Crystal record: HfZrMoAu (F-43m)

HfZrMoAu was built from HfZrMoIr (F-43m) by replacing Ir by Au.

The geometry is from r2SCAN (500 eV cutoff) under symmetry constraints. Values from the hybrid HSE06 follow a separate relaxation.

Computing times, on virtual CPUs of a shared AMD EPYC server
Method | k-points | One run
r2SCAN | 10×10×10 | 35 s on 1 CPU
r2SCAN+rVV10 | 10×10×10 | 29 s on 1 CPU
HSE06 | 8×8×8 | 56 s on 4 CPUs
PBEsol+DMFT (w2dynamics) | 16×16×16 | not given
One run is the wall time to compute the 4-atom cell from scratch, at fixed geometry with those k-points, plus any analysis of its bands, orbitals and charges, which differs between methods. DMFT's k-points and times are for primitive cells, which can have fewer atoms, and one run covers its bands and all the iterations of its loop.

The plasma energy is the unscreened one, from the bands' slopes on the Fermi surface, which was sampled on a fine grid of its own, and not on the k-mesh. It is not the plasmon's energy, which is shifted by transitions between bands. Among metals that have been measured, Drude fits to optical data mostly come within 10% of such values for simple and noble metals. They are up to about 40% lower for transition metals and their compounds, and lower still for strongly correlated ones. Spin-orbit coupling can matter with Au and Hf: in tests on metals with 5d elements, it lowered the plasma energy by 5% typically and 17% at most. The resistivity is only the part that phonons cause in a perfect, ordered crystal, by the Boltzmann equation with harmonic phonons and no thermal expansion. In tests, half of 74 compounds measured 1.1 to 2 times r2SCAN's value, or 1.2 to 2.1 times PBEsol's, in part from their defects. A quarter measured more, carbides often several times as much, and a few about a third less than was computed. Spin-orbit coupling is left out, and can matter with Au or Hf: in tests with Ta, W, Re, Ir and Pt, leaving it out put the resistivity 4 to 36% low. HSE06 tends to make a metal's bands too wide and its moments too large, so a GGA is often nearer to measurement.

The crystal is cubic (F-43m). Its primitive cell in POSCAR format:
HfZrMoAu
1.0
0 3.3499 3.3499
3.3499 0 3.3499
3.3499 3.3499 0
Zr Mo Hf Au
1 1 1 1
Direct
0.5 0.5 0.5
0.75 0.75 0.75
0 0 0
0.25 0.25 0.25

At 0 K, r2SCAN finds no imaginary vibration in a supercell of 256 atoms.

Formation energy (eV/atom): r2SCAN gives −0.278, HSE06 gives −0.244
Volume per atom (Å³): r2SCAN gives 18.80, HSE06 gives 18.77
Resistivity from phonons at 300 K (mean over directions), in μΩ cm: r2SCAN gives 20.3
Drude plasma energy (mean over directions), in eV: r2SCAN gives 4.89

It has no band gap in r2SCAN. It has none in HSE06 either. Dynamical mean-field theory (PBEsol+DMFT in w2dynamics; U = 3.2 eV and J = 0.53 eV on Mo d) describes the paramagnet at 600 K. Such results depend on U and J. The paramagnet is a Fermi liquid. It has a mass enhancement of 1.0 and no large unscreened d moment.